Relaxed structures: In4Ga4SSe7

In In4Ga4SSe7, one Ga atom in 8 (site 1 of 4) was replaced by Fe, Cd or Sn. All runs used one cell of 32 atoms, in which the atoms and the lattice relaxed.

In4Ga4SSe7 (Cm), relaxed in r2SCAN+D3(BJ):
{"group": "Cm", "cell": {"a": 33.511, "b": 3.867, "c": 6.714, "beta": 101.15}, "sites": [["Ga", "2a", 0.0409, 0, 0.0471], ["Ga", "2a", 0.0415, 0.5, 0.5491], ["Ga", "2a", 0.2118, 0, 0.8619], ["Ga", "2a", 0.2873, 0, 0.9346], ["In", "2a", 0.2082, 0.5, 0.3754], ["In", "2a", 0.2912, 0.5, 0.4564], ["In", "2a", 0.4614, 0.5, 0.9687], ["In", "2a", 0.462, 0, 0.4735], ["S", "2a", 0.4262, 0.5, 0.6026], ["Se", "2a", 0.0747, 0.5, 0.2461], ["Se", "2a", 0.0751, 0, 0.7487], ["Se", "2a", 0.1695, 0, 0.5181], ["Se", "2a", 0.1769, 0.5, 0.9854], ["Se", "2a", 0.3219, 0.5, 0.1255], ["Se", "2a", 0.3298, 0, 0.6735], ["Se", "2a", 0.4209, 0, 0.1]]}

In4Ga4SSe7 (Cm), relaxed in rVV10:
{"group": "Cm", "cell": {"a": 33.288, "b": 3.961, "c": 6.873, "beta": 101.52}, "sites": [["Ga", "2a", 0.0418, 0, 0.0474], ["Ga", "2a", 0.0425, 0.5, 0.5503], ["Ga", "2a", 0.2108, 0, 0.8627], ["Ga", "2a", 0.2884, 0, 0.9376], ["In", "2a", 0.2073, 0.5, 0.3732], ["In", "2a", 0.2926, 0.5, 0.4568], ["In", "2a", 0.4601, 0.5, 0.9666], ["In", "2a", 0.4607, 0, 0.4724], ["S", "2a", 0.4243, 0.5, 0.6], ["Se", "2a", 0.0765, 0.5, 0.2476], ["Se", "2a", 0.0771, 0, 0.7508], ["Se", "2a", 0.1679, 0, 0.5161], ["Se", "2a", 0.1746, 0.5, 0.9835], ["Se", "2a", 0.3244, 0.5, 0.1283], ["Se", "2a", 0.3318, 0, 0.6758], ["Se", "2a", 0.4188, 0, 0.0977]]}

In4Ga4SSe7 (started in Cm), relaxed in HSE06+D3(BJ):
32
Lattice="0.0003 -7.6701 0.0001 1.2719 3.8351 -6.5338 16.3113 -1.9183 -0.1157" pbc="T T T"
Ga 2.573 -3.834 -6.234
Ga 2.573 0.001 -6.234
Se 14.814 -3.835 -5.992
Se 14.814 0 -5.992
Se 11.682 -1.918 -5.766
Se 11.682 1.917 -5.766
Se 3.452 -1.917 -4.935
Se 3.452 1.918 -4.935
In 7.565 -5.754 -4.136
In 7.565 -1.919 -4.136
In 10.227 -5.754 -3.61
In 15.713 -3.835 -3.554
In 10.227 -1.919 -3.61
In 15.713 0 -3.555
Se 6.087 -3.836 -3.203
Se 6.087 -0.001 -3.203
Ga 1.96 -5.752 -2.949
Ga 1.959 -1.917 -2.949
S 14.345 -5.753 -2.717
S 14.345 -1.918 -2.717
Se 11.241 -7.671 -2.194
Se 11.241 -3.836 -2.194
Se 2.831 -3.834 -1.645
Se 2.831 0.001 -1.645
Ga 7.058 -7.671 -0.952
Ga 7.058 -3.836 -0.952
Ga 9.487 -7.671 -0.48
Ga 9.487 -3.836 -0.48
In 15.061 -5.753 -0.325
In 15.061 -1.918 -0.326
Se 5.725 -5.754 -0.146
Se 5.725 -1.919 -0.146

Fe substituting for Ga (site 1 of 4) in In4Ga4SSe7 (Cm), 1 in 8, spin-polarized, relaxed in r2SCAN+D3(BJ):
32
Lattice="-0.0001 -7.7609 -0.0001 1.2861 3.8803 -6.6153 16.6253 -1.9396 -0.0912" pbc="T T T"
Ga 2.556 -3.889 -6.317
Ga 2.556 0.01 -6.317
Se 15.147 -3.879 -5.989
Se 15.125 0.001 -6.042
Se 11.838 -1.94 -5.837
Se 11.838 1.939 -5.836
Se 3.447 -1.94 -5.045
Se 3.445 1.941 -5.007
In 7.712 -5.822 -4.173
In 7.713 -1.94 -4.173
In 10.392 -5.823 -3.644
In 10.393 -1.938 -3.644
In 15.985 0.002 -3.568
In 16.185 -3.879 -3.536
Se 6.241 -3.881 -3.221
Se 6.239 -0.001 -3.22
Ga 1.933 -5.819 -3.014
Fe 2.246 -1.939 -2.945
S 14.679 -5.791 -2.728
S 14.68 -1.967 -2.728
Se 11.399 -7.761 -2.21
Se 11.39 -3.881 -2.213
Se 2.801 -3.911 -1.666
Se 2.8 0.032 -1.666
Ga 7.207 -7.761 -0.951
Ga 7.205 -3.882 -0.95
Ga 9.643 -7.761 -0.477
Ga 9.64 -3.881 -0.477
In 15.335 -5.83 -0.313
In 15.335 -1.927 -0.313
Se 5.883 -5.822 -0.131
Se 5.882 -1.94 -0.131

Fe substituting for Ga (site 1 of 4) in In4Ga4SSe7 (Cm), 1 in 8, spin-polarized, relaxed in rVV10 (doubtful):
32
Lattice="0.0069 -7.9538 -0.0035 1.3098 3.9728 -6.7682 16.4466 -2.0028 -0.1976" pbc="T T T"
Ga 2.618 -0.007 -6.47
Ga 2.603 -3.977 -6.448
Se 14.905 -0.024 -6.291
Se 14.992 -3.992 -6.188
Se 11.832 -2.005 -6.027
Se 11.828 1.973 -6.027
Se 3.464 -1.998 -5.134
Se 3.505 1.983 -5.138
In 7.629 -5.984 -4.333
In 7.615 -1.997 -4.336
In 10.358 -5.983 -3.792
In 10.347 -1.993 -3.793
In 15.798 -0.009 -3.769
In 16.074 -3.975 -3.691
Se 6.142 -3.994 -3.349
Se 6.126 -0.012 -3.345
Ga 1.97 -5.943 -3.104
Fe 2.273 -1.971 -3.008
S 14.526 -5.924 -2.892
S 14.516 -2.044 -2.888
Se 11.375 -7.966 -2.319
Se 11.346 -3.985 -2.328
Se 2.805 -3.972 -1.759
Se 2.738 -0.006 -1.764
Ga 7.097 -7.966 -1.018
Ga 7.088 -3.993 -1.013
Ga 9.582 -7.965 -0.534
Ga 9.571 -3.991 -0.532
In 15.15 -5.98 -0.416
In 15.135 -2.004 -0.409
Se 5.726 -5.984 -0.192
Se 5.735 -2.002 -0.184

Fe substituting for Ga (site 1 of 4) in In4Ga4SSe7 (Cm), 1 in 8, spin-polarized, relaxed in HSE06+D3(BJ):
32
Lattice="0.0013 -7.6902 -0.0043 1.2742 3.8412 -6.5548 16.2591 -1.925 -0.1343" pbc="T T T"
Ga 2.54 -3.861 -6.257
Ga 2.548 0.007 -6.26
Se 14.772 -3.847 -6.001
Se 14.748 -0.005 -6.024
Se 11.645 -1.932 -5.804
Se 11.646 1.914 -5.799
Se 3.448 -1.93 -5.013
Se 3.438 1.919 -4.954
In 7.528 -5.774 -4.167
In 7.534 -1.929 -4.162
In 10.194 -5.776 -3.64
In 15.744 -3.843 -3.565
In 10.199 -1.928 -3.636
In 15.639 -0.001 -3.581
Se 6.059 -3.851 -3.224
Se 6.058 -0.008 -3.223
Ga 1.938 -5.763 -2.974
Fe 2.198 -1.911 -2.93
S 14.314 -5.751 -2.746
S 14.307 -1.937 -2.744
Se 11.21 -7.695 -2.219
Se 11.204 -3.854 -2.221
Se 2.807 -3.869 -1.642
Se 2.806 0.041 -1.624
Ga 7.028 -7.697 -0.972
Ga 7.028 -3.849 -0.969
Ga 9.456 -7.697 -0.501
Ga 9.456 -3.849 -0.499
In 14.985 -5.767 -0.346
In 14.979 -1.922 -0.345
Se 5.704 -5.773 -0.158
Se 5.695 -1.928 -0.158

Cd substituting for Ga (site 1 of 4) in In4Ga4SSe7 (Cm), 1 in 8, relaxed in r2SCAN+D3(BJ):
32
Lattice="-0.0032 -7.8091 0.0006 1.2988 3.9056 -6.6591 16.467 -1.9454 -0.1505" pbc="T T T"
Ga 2.655 -3.845 -6.385
Ga 2.658 -0.058 -6.386
Se 14.966 -3.896 -6.177
Se 15.085 0.009 -6.12
Se 11.765 -1.95 -5.905
Se 11.77 1.956 -5.905
Se 3.543 -1.951 -5.127
Se 3.375 1.953 -5.054
In 7.634 -5.852 -4.234
In 7.636 -1.951 -4.23
In 10.319 -5.852 -3.704
In 15.757 -3.895 -3.665
In 10.322 -1.952 -3.702
In 15.885 0.009 -3.614
Se 6.187 -3.902 -3.257
Se 6.192 0.005 -3.259
Cd 1.96 -1.95 -3.032
Ga 1.994 -5.856 -2.94
S 14.459 -5.88 -2.777
S 14.46 -1.909 -2.776
Se 11.291 -7.806 -2.263
Se 11.301 -3.903 -2.259
Se 2.868 -3.982 -1.642
Se 2.87 0.081 -1.642
Ga 7.126 -7.807 -0.975
Ga 7.129 -3.902 -0.976
Ga 9.564 -7.808 -0.502
Ga 9.568 -3.901 -0.501
In 15.243 -5.879 -0.374
In 15.245 -1.916 -0.373
Se 5.825 -5.853 -0.152
Se 5.815 -1.949 -0.157

Cd substituting for Ga (site 1 of 4) in In4Ga4SSe7 (Cm), 1 in 8, relaxed in rVV10:
32
Lattice="-0.0006 -7.9892 0.001 1.3253 3.9956 -6.8104 16.4399 -1.9958 -0.228" pbc="T T T"
Ga 2.696 -3.937 -6.534
Ga 2.698 -0.054 -6.535
Se 14.914 -3.991 -6.381
Se 15.018 0.002 -6.336
Se 11.841 -1.998 -6.073
Se 11.845 1.999 -6.072
Se 3.606 -1.995 -5.249
Se 3.448 1.999 -5.173
In 7.618 -5.991 -4.374
In 7.625 -2 -4.366
In 10.356 -5.99 -3.831
In 15.743 -3.99 -3.812
In 10.363 -1.999 -3.828
In 15.829 0.004 -3.774
Se 6.152 -3.996 -3.365
Se 6.155 0 -3.367
Cd 2.014 -1.995 -3.098
Ga 2.022 -5.99 -3.016
S 14.397 -6.018 -2.915
S 14.396 -1.961 -2.915
Se 11.338 -7.986 -2.353
Se 11.345 -3.997 -2.35
Se 2.921 -4.075 -1.684
Se 2.921 0.085 -1.684
Ga 7.094 -7.99 -1.021
Ga 7.096 -3.995 -1.022
Ga 9.581 -7.992 -0.54
In 15.177 -6.019 -0.462
Ga 9.584 -3.993 -0.538
In 15.177 -1.967 -0.461
Se 5.757 -5.992 -0.189
Se 5.74 -1.999 -0.197

Cd substituting for Ga (site 1 of 4) in In4Ga4SSe7 (Cm), 1 in 8, relaxed in HSE06+D3(BJ):
32
Lattice="0.0025 -7.7347 -0.0064 1.2987 3.8615 -6.5967 16.0865 -1.939 -0.2322" pbc="T T T"
Ga 2.658 -3.798 -6.346
Ga 2.652 -0.042 -6.344
Se 14.606 -3.858 -6.224
Se 14.713 0.008 -6.169
Se 11.576 -1.96 -5.871
Se 11.583 1.909 -5.865
Se 3.54 -1.921 -5.088
Se 3.376 1.947 -5.018
In 7.457 -5.819 -4.233
In 7.456 -1.955 -4.222
In 10.127 -5.822 -3.704
In 15.377 -3.861 -3.73
In 10.125 -1.959 -3.7
In 15.515 0.011 -3.684
Se 6.011 -3.89 -3.266
Se 6.013 -0.02 -3.263
Cd 1.958 -1.927 -3.02
Ga 1.992 -5.786 -2.938
S 14.084 -5.832 -2.859
S 14.088 -1.889 -2.857
Se 11.093 -7.761 -2.27
Se 11.102 -3.891 -2.267
Se 2.873 -3.934 -1.637
Se 2.864 0.086 -1.64
Ga 6.943 -7.755 -0.996
Ga 6.942 -3.884 -0.994
Ga 9.371 -7.758 -0.524
In 14.876 -5.812 -0.476
Ga 9.375 -3.883 -0.522
In 14.87 -1.889 -0.474
Se 5.639 -5.823 -0.181
Se 5.617 -1.953 -0.187

Sn substituting for Ga (site 1 of 4) in In4Ga4SSe7 (Cm), 1 in 8, spin-polarized, relaxed in r2SCAN+D3(BJ):
32
Lattice="-0.026 -7.7669 -0.0528 1.3459 3.8428 -6.6365 16.8032 -1.8897 -0.1831" pbc="T T T"
Ga 2.617 -3.923 -6.402
Ga 2.673 -0.032 -6.435
Se 15.307 -3.902 -6.184
Se 15.396 -0.025 -6.132
Se 11.973 -1.98 -5.915
Se 11.995 1.906 -5.881
Se 3.697 -2.008 -5.305
Se 3.472 1.888 -5.024
In 7.814 -5.81 -4.283
In 7.833 -1.93 -4.254
In 10.498 -5.82 -3.745
In 16 -3.949 -3.653
In 10.514 -1.94 -3.72
In 16.221 -0.007 -3.638
Se 6.352 -3.867 -3.301
Se 6.366 0.013 -3.274
Sn 2.049 -1.734 -3.17
Ga 1.979 -5.783 -3.033
S 14.717 -5.925 -2.792
S 14.792 -1.91 -2.795
Se 11.468 -7.773 -2.305
Se 11.498 -3.889 -2.282
Se 2.872 -3.838 -1.751
Se 2.945 0.186 -1.521
Ga 7.291 -7.751 -1.042
Ga 7.316 -3.856 -1.021
Ga 9.723 -7.761 -0.559
Ga 9.748 -3.868 -0.536
In 15.538 -5.829 -0.399
In 15.531 -1.904 -0.382
Se 5.992 -5.793 -0.209
Se 5.982 -1.921 -0.182

Sn substituting for Ga (site 1 of 4) in In4Ga4SSe7 (Cm), 1 in 8, spin-polarized, relaxed in rVV10:
32
Lattice="-0.0204 -7.9675 -0.0336 1.3689 3.9585 -6.8038 16.7054 -1.9492 -0.2671" pbc="T T T"
Ga 2.704 -0.023 -6.569
Ga 2.645 -4.026 -6.542
Se 15.177 -3.989 -6.426
Se 15.256 -0.015 -6.359
Se 12.01 -2.007 -6.098
Se 12.029 1.98 -6.069
Se 3.742 -2.054 -5.415
Se 3.535 1.951 -5.148
In 7.755 -5.959 -4.423
In 7.785 -1.979 -4.396
In 10.492 -5.964 -3.875
In 10.518 -1.985 -3.856
In 15.909 -4.017 -3.844
In 16.095 -0.001 -3.808
Se 6.28 -3.963 -3.409
Se 6.291 0.013 -3.393
Sn 2.123 -1.845 -3.192
Ga 2.01 -5.948 -3.086
S 14.615 -6.039 -2.943
S 14.654 -1.955 -2.944
Se 11.478 -7.961 -2.398
Se 11.506 -3.984 -2.381
Se 2.941 -3.996 -1.732
Se 2.989 0.175 -1.555
Ga 7.23 -7.951 -1.081
Ga 7.253 -3.954 -1.068
Ga 9.709 -7.958 -0.591
Ga 9.733 -3.961 -0.576
In 15.403 -5.977 -0.488
In 15.386 -1.966 -0.479
Se 5.902 -5.942 -0.241
Se 5.877 -1.97 -0.229
